Relaxed structures: RbPbI3

In RbPbI3, every Pb atom was replaced by Ge or Sn. Each began in the structure of RbPbI3, and the atoms and the lattice relaxed within its symmetry.

RbPbI3 (Pm-3m), unstable to distortion according to a learned potential, relaxed in PBEsol (VASP):
{"group": "Pm-3m", "cell": {"a": 6.252}, "sites": [["I", "3d", 0, 0, 0.5], ["Pb", "1a", 0, 0, 0], ["Rb", "1b", 0.5, 0.5, 0.5]]}

RbPbI3 (Pm-3m), unstable to distortion according to a learned potential, relaxed in PBE+SOC (our DFT code):
{"group": "Pm-3m", "cell": {"a": 6.388}, "sites": [["I", "3d", 0, 0, 0.5], ["Pb", "1a", 0, 0, 0], ["Rb", "1b", 0.5, 0.5, 0.5]]}

RbPbI3 (Pm-3m), unstable to distortion according to a learned potential, relaxed in r2SCAN (our DFT code):
{"group": "Pm-3m", "cell": {"a": 6.335}, "sites": [["I", "3d", 0, 0, 0.5], ["Pb", "1a", 0, 0, 0], ["Rb", "1b", 0.5, 0.5, 0.5]]}

RbPbI3 (Pm-3m), unstable to distortion according to a learned potential, relaxed in RPBE (SIESTA):
{"group": "Pm-3m", "cell": {"a": 6.527}, "sites": [["I", "3d", 0, 0, 0.5], ["Pb", "1a", 0, 0, 0], ["Rb", "1b", 0.5, 0.5, 0.5]]}

RbGeI3 (Pm-3m), unstable to distortion according to a learned potential, relaxed in PBEsol (VASP):
{"group": "Pm-3m", "cell": {"a": 5.848}, "sites": [["Ge", "1a", 0, 0, 0], ["I", "3d", 0, 0, 0.5], ["Rb", "1b", 0.5, 0.5, 0.5]]}

RbGeI3 (Pm-3m), unstable to distortion according to a learned potential, relaxed in PBE+SOC (our DFT code):
{"group": "Pm-3m", "cell": {"a": 5.991}, "sites": [["Ge", "1a", 0, 0, 0], ["I", "3d", 0, 0, 0.5], ["Rb", "1b", 0.5, 0.5, 0.5]]}

RbGeI3 (Pm-3m), unstable to distortion according to a learned potential, relaxed in RPBE (SIESTA):
{"group": "Pm-3m", "cell": {"a": 6.14}, "sites": [["Ge", "1a", 0, 0, 0], ["I", "3d", 0, 0, 0.5], ["Rb", "1b", 0.5, 0.5, 0.5]]}

RbSnI3 (Pm-3m), unstable to distortion according to a learned potential, relaxed in PBEsol (VASP):
{"group": "Pm-3m", "cell": {"a": 6.148}, "sites": [["I", "3d", 0, 0, 0.5], ["Rb", "1b", 0.5, 0.5, 0.5], ["Sn", "1a", 0, 0, 0]]}

RbSnI3 (Pm-3m), unstable to distortion according to a learned potential, relaxed in PBE+SOC (our DFT code):
{"group": "Pm-3m", "cell": {"a": 6.285}, "sites": [["I", "3d", 0, 0, 0.5], ["Rb", "1b", 0.5, 0.5, 0.5], ["Sn", "1a", 0, 0, 0]]}

RbSnI3 (Pm-3m), unstable to distortion according to a learned potential, relaxed in RPBE (SIESTA):
{"group": "Pm-3m", "cell": {"a": 6.414}, "sites": [["I", "3d", 0, 0, 0.5], ["Rb", "1b", 0.5, 0.5, 0.5], ["Sn", "1a", 0, 0, 0]]}
